Relaxed structures: YPt5

In YPt5, one Y atom in 6 was replaced by Sc or Er. All runs used one cell of 36 atoms, in which the atoms and the lattice relaxed.

YPt5 (P6/mmm), relaxed in r2SCAN (VASP):
{"group": "P6/mmm", "cell": {"a": 5.318, "c": 4.427}, "sites": [["Pt", "2c", "1/3", "2/3", 0], ["Pt", "3g", 0, 0.5, 0.5], ["Y", "1a", 0, 0, 0]]}

Sc substituting for Y in YPt5 (P6/mmm), 1 in 6, relaxed in r2SCAN (VASP):
{"group": "P6/mmm", "cell": {"a": 9.183, "c": 8.863}, "sites": [["Pt", "6i", 0, 0.5, 0.2433], ["Pt", "6j", 0, 0.323, 0], ["Pt", "6k", 0, 0.3379, 0.5], ["Pt", "12o", 0.1666, 0.3332, 0.2529], ["Sc", "1a", 0, 0, 0], ["Y", "1b", 0, 0, 0.5], ["Y", "2c", "1/3", "2/3", 0], ["Y", "2d", "1/3", "2/3", 0.5]]}

Sc substituting for Y in YPt5 (P6/mmm), 1 in 6, relaxed in PBEsol (VASP):
{"group": "P6/mmm", "cell": {"a": 9.125, "c": 8.798}, "sites": [["Pt", "6i", 0, 0.5, 0.2438], ["Pt", "6j", 0, 0.3238, 0], ["Pt", "6k", 0, 0.3377, 0.5], ["Pt", "12o", 0.1665, 0.3331, 0.2527], ["Sc", "1a", 0, 0, 0], ["Y", "1b", 0, 0, 0.5], ["Y", "2c", "1/3", "2/3", 0], ["Y", "2d", "1/3", "2/3", 0.5]]}
